Crystal record: MgTi3Fe8 (R3m)

This crystal was modelled from MgTa3Fe8 (R3m) by replacing Ta by Ti.

Structure relaxed by r2SCAN in the program VASP. Relaxed separately: the machine-learned potential MACE-MPA-0.

Computing times, on virtual CPUs of a shared Intel Xeon server
Method | k-points | One run
r2SCAN (VASP) | 8×8×8 | not given
r2SCAN (GPAW) | 8×8×8 | 42 min on 8 CPUs
MACE-MPA-0 | n/a | under 1 s on 1 CPU
PBEsol+DMFT (w2dynamics) | 8×8×8 | not given
One run is the wall time to compute the 12-atom cell from scratch, at fixed geometry with those k-points, plus any analysis of its bands, orbitals and charges, which differs between methods. DMFT's k-points and times are for primitive cells, which can have fewer atoms, and one run covers its bands and all the iterations of its loop.

r2SCAN tends to overstate a metal's moments. The spins were started parallel, and another order may lie lower.

Formation energy (eV/atom): MACE-MPA-0 gives −0.214
Volume per atom (Å³): MACE-MPA-0 gives 13.12
Bulk modulus (GPa): MACE-MPA-0 gives 153

r2SCAN-L in the program VASP has no result, as it failed a test of convergence. Dynamical mean-field theory (PBEsol+DMFT in w2dynamics; U = 6.6 eV and J = 0.82 eV on Fe d; U = 3.7 eV and J = 0.57 eV on Ti d) describes the paramagnet at 600 K. Such results depend on U and J. The paramagnet is a metal whose quasiparticles are damped, so its mass enhancement is rough. It has a mass enhancement of 2.4 and unscreened d moments of up to 1.0 μB.

At 0 K, MACE-MPA-0 finds no imaginary vibration in a supercell of 48 atoms.

data_MgTi3Fe8
_symmetry_space_group_name_H-M 'R3m'
_symmetry_Int_Tables_number 160
_cell_length_a 4.843
_cell_length_b 4.843
_cell_length_c 23.754
_cell_angle_alpha 90
_cell_angle_beta 90
_cell_angle_gamma 120
loop_
_atom_site_label
_atom_site_fract_x
_atom_site_fract_y
_atom_site_fract_z
Mg1 0 0 0.0007
Fe1 0 0 0.3134
Fe2 0 0 0.8134
Fe3 0.002 0.501 0.0639
Fe4 0.3331 0.1666 0.2293
Ti1 0 0 0.125
Ti2 0 0 0.5003
Ti3 0 0 0.626